Relaxed structures: HfC

Films of HfC with (110) faces were cut to different thicknesses. Each has the bulk's composition, and bare surfaces. The in-plane lattice was held at the bulk's, and all atoms relaxed.

The (110) surface of HfC (Fm-3m), 11.3 Å film, relaxed in LDA (VASP):
14
Lattice="3.2375 0 0 0 4.5785 0 0 0 22.7127" pbc="T T F"
C 1.619 0 6.557
Hf 1.619 2.289 6.633
Hf 0 0 8.1
C 0 2.289 8.053
C 1.619 0 9.736
Hf 1.619 2.289 9.771
Hf 0 0 11.356
C 0 2.289 11.356
Hf 1.619 2.289 12.942
C 1.619 0 12.977
Hf 0 0 14.613
C 0 2.289 14.659
Hf 1.619 2.289 16.08
C 1.619 0 16.156
